Relaxed structures: MnFeAl2

In MnFeAl2, one Al atom in 18 (site 2 of 2) was replaced by Zn, Ga or Ge. All runs used one cell of 36 atoms, in which the atoms and the lattice relaxed.

MnFeAl2 (I-4m2), spin-polarized, relaxed in r2SCAN:
{"group": "I-4m2", "cell": {"a": 3.663, "c": 7.945}, "sites": [["Al", "2b", 0, 0, 0.5], ["Al", "2d", 0, 0.5, 0.75], ["Fe", "2c", 0, 0.5, 0.25], ["Mn", "2a", 0, 0, 0]]}

Zn substituting for Al (site 2 of 2) in MnFeAl2 (I-4m2), 1 in 18, spin-polarized, relaxed in r2SCAN:
{"group": "I-4m2", "cell": {"a": 10.998, "c": 7.944}, "sites": [["Al", "2c", 0, 0.5, 0.25], ["Al", "8g", 0.1658, 0.1658, 0], ["Al", "8h", 0.1669, 0.3331, 0.75], ["Al", "8i", 0, 0.1649, 0.2539], ["Al", "8i", 0, 0.3338, 0.5003], ["Fe", "2a", 0, 0, 0], ["Fe", "8g", 0.1682, 0.1682, 0.5], ["Fe", "8i", 0, 0.3327, 0.0002], ["Mn", "2d", 0, 0.5, 0.75], ["Mn", "8h", 0.1666, 0.3334, 0.25], ["Mn", "8i", 0, 0.1679, 0.7498], ["Zn", "2b", 0, 0, 0.5]]}

Zn substituting for Al (site 2 of 2) in MnFeAl2 (I-4m2), 1 in 18, spin-polarized, relaxed in PBEsol:
{"group": "I-4m2", "cell": {"a": 10.78, "c": 7.858}, "sites": [["Al", "2c", 0, 0.5, 0.25], ["Al", "8g", 0.1658, 0.1658, 0], ["Al", "8h", 0.1668, 0.3332, 0.75], ["Al", "8i", 0, 0.1643, 0.2539], ["Al", "8i", 0, 0.3336, 0.5001], ["Fe", "2a", 0, 0, 0], ["Fe", "8g", 0.168, 0.168, 0.5], ["Fe", "8i", 0, 0.3328, 0.0005], ["Mn", "2d", 0, 0.5, 0.75], ["Mn", "8h", 0.1666, 0.3334, 0.25], ["Mn", "8i", 0, 0.1685, 0.7503], ["Zn", "2b", 0, 0, 0.5]]}

Ga substituting for Al (site 2 of 2) in MnFeAl2 (I-4m2), 1 in 18, spin-polarized, relaxed in r2SCAN:
{"group": "I-4m2", "cell": {"a": 10.992, "c": 7.94}, "sites": [["Al", "2c", 0, 0.5, 0.25], ["Al", "8g", 0.1665, 0.1665, 0], ["Al", "8h", "1/6", "1/3", 0.75], ["Al", "8i", 0, 0.1667, 0.2501], ["Al", "8i", 0, 0.334, 0.5], ["Fe", "2a", 0, 0, 0], ["Fe", "8g", 0.1671, 0.1671, 0.5], ["Fe", "8i", 0, 0.333, 0.9996], ["Ga", "2b", 0, 0, 0.5], ["Mn", "2d", 0, 0.5, 0.75], ["Mn", "8h", 0.1668, 0.3332, 0.25], ["Mn", "8i", 0, 0.1669, 0.7501]]}

Ga substituting for Al (site 2 of 2) in MnFeAl2 (I-4m2), 1 in 18, spin-polarized, relaxed in PBEsol:
{"group": "I-4m2", "cell": {"a": 10.778, "c": 7.867}, "sites": [["Al", "2c", 0, 0.5, 0.25], ["Al", "8g", 0.1666, 0.1666, 0], ["Al", "8h", 0.1668, 0.3332, 0.75], ["Al", "8i", 0, 0.1665, 0.2503], ["Al", "8i", 0, 0.3338, 0.4999], ["Fe", "2a", 0, 0, 0], ["Fe", "8g", 0.1669, 0.1669, 0.5], ["Fe", "8i", 0, 0.333, 0.9995], ["Ga", "2b", 0, 0, 0.5], ["Mn", "2d", 0, 0.5, 0.75], ["Mn", "8h", 0.1666, 0.3334, 0.25], ["Mn", "8i", 0, 0.167, 0.7501]]}

Ge substituting for Al (site 2 of 2) in MnFeAl2 (I-4m2), 1 in 18, spin-polarized, relaxed in r2SCAN:
{"group": "I-4m2", "cell": {"a": 10.984, "c": 7.929}, "sites": [["Al", "2c", 0, 0.5, 0.25], ["Al", "8g", 0.1666, 0.1666, 0], ["Al", "8h", 0.1665, 0.3335, 0.75], ["Al", "8i", 0, 0.1682, 0.2478], ["Al", "8i", 0, 0.3346, 0.5], ["Fe", "2a", 0, 0, 0], ["Fe", "8g", 0.1669, 0.1669, 0.5], ["Fe", "8i", 0, 0.3327, 0.9989], ["Ge", "2b", 0, 0, 0.5], ["Mn", "2d", 0, 0.5, 0.75], ["Mn", "8h", 0.167, 0.333, 0.25], ["Mn", "8i", 0, 0.1653, 0.7488]]}

Ge substituting for Al (site 2 of 2) in MnFeAl2 (I-4m2), 1 in 18, spin-polarized, relaxed in PBEsol:
{"group": "I-4m2", "cell": {"a": 10.778, "c": 7.857}, "sites": [["Al", "2c", 0, 0.5, 0.25], ["Al", "8g", 0.167, 0.167, 0], ["Al", "8h", 0.1668, 0.3332, 0.75], ["Al", "8i", 0, 0.1681, 0.2481], ["Al", "8i", 0, 0.3345, 0.4998], ["Fe", "2a", 0, 0, 0], ["Fe", "8g", 0.1661, 0.1661, 0.5], ["Fe", "8i", 0, 0.3326, 0.9982], ["Ge", "2b", 0, 0, 0.5], ["Mn", "2d", 0, 0.5, 0.75], ["Mn", "8h", 0.1667, 0.3333, 0.25], ["Mn", "8i", 0, 0.1653, 0.7486]]}
